Crystal record: LaYAl2O6 (P3m1)

LaYAl2O6 was built from LaYSc2O6 (P3m1; itself made from La2O3 by substitution) by replacing Sc by Al.

How was it computed?
Structure relaxed by PBEsol in the program VASP. Also run on that structure: the hybrid HSE06 (VASP). Relaxed separately: the machine-learned potential MACE-MPA-0.

Computing times, on virtual CPUs of a shared Intel Xeon server
Method | k-points | One run
PBEsol (VASP) | 8×8×2 | 67 s on 1 CPU
HSE06 (VASP) | 5×5×1 | 5.7 min on 2 CPUs
MACE-MPA-0 | n/a | under 1 s on 1 CPU
One run is the wall time to compute the 10-atom cell from scratch, at fixed geometry with those k-points, plus any analysis of its bands, orbitals and charges, which differs between methods.

A machine-learned potential finds that this structure, once disturbed, distorts and gains at least 361 meV per atom.

Where are the atoms?
The crystal is trigonal (P3m1). Its primitive cell in JSON:
{"lattice_angstrom": [[3.4754, 0.0, 0.0], [-1.7377, 3.0098, 0.0], [0.0, 0.0, 11.2345]], "species": ["O", "O", "O", "O", "O", "O", "Al", "Al", "Y", "La"], "fractional": [[0.0, 0.0, 0.1856], [0.6667, 0.3333, 0.3399], [0.3333, 0.6667, 0.9615], [0.0, 0.0, 0.6771], [0.6667, 0.3333, 0.8135], [0.3333, 0.6667, 0.5321], [0.0, 0.0, 0.8444], [0.6667, 0.3333, 0.6427], [0.0, 0.0, 0.4001], [0.6667, 0.3333, 0.103]]}

What is known of its stability?
At 0 K, MACE-MPA-0 finds it unstable, with imaginary vibration at the zone centre (down to 121i cm⁻¹).

What does the calculation predict?
Method | Band gap (eV) | Formation energy (eV/atom) | Volume per atom (Å³) | Harmonic-mean electron mass (m_e)
PBEsol | 2.68 | −2.884 | 11.75 | 0.413
HSE06 | 4.09 | n/a | n/a | n/a
MACE-MPA-0 | n/a | −2.910 | 12.02 | n/a

In PBEsol the gap is indirect; the valence edge is mainly O p; the conduction edge is mainly Al s and O s.